YLaAl2Si2 (Imm2)

This crystal was built from NdLaAl2Si2 (Imm2; itself made from NdAlSi by substitution) by replacing Nd by Y.

We optimised the atoms and lattice with plane-wave PBE in VASP, keeping the symmetry. For comparison we relaxed it with the machine-learned potential PET-OMat-S.

Computing times, on virtual CPUs of a shared server
Method | k-points | One run
PBE (VASP) | 8×8×8 | 52 s on 4 CPUs
r2SCAN (VASP) | 8×8×8 | 10 min on 2 CPUs
PET-OMat-S | n/a | under 1 s on 1 CPU
One run is the wall time to compute the 6-atom cell from scratch, at fixed geometry with those k-points, plus any analysis of its bands, orbitals and charges, which differs between methods.

The density of states is a broadened average over interpolated bands, and can be 20% or more from the value at the Fermi level itself. The orbitals' densities at the program's own Fermi level add up to more than the PBE density of states. Two such values in three are over 10% too low, and some by half.

{"space_group": "Imm2 (No. 44)", "abc_angstrom": [4.215, 4.226, 14.568], "angles": [90, 90, 90], "sites": [["Al", "2a", 0, 0, 0.04], ["Al", "2b", 0.5, 0, 0.2932], ["Si", "2b", 0.5, 0, 0.4568], ["Si", "2a", 0, 0, 0.209], ["La", "2a", 0, 0, 0.6253], ["Y", "2b", 0, 0.5, 0.3757]]}

Property | Method and value
Formation energy (eV/atom) | PBE gives −0.649, PET-OMat-S gives −0.626
Volume per atom (Å³) | PBE gives 21.62, PET-OMat-S gives 21.68
Bulk modulus (GPa) | PET-OMat-S gives 80
Density of states at E_F (states/eV per atom) | PBE gives 0.16

It has no band gap in PBE, and the states at the Fermi level are mainly Y d and La d.

At 0 K, PET-OMat-S finds no imaginary vibration in a supercell of 24 atoms.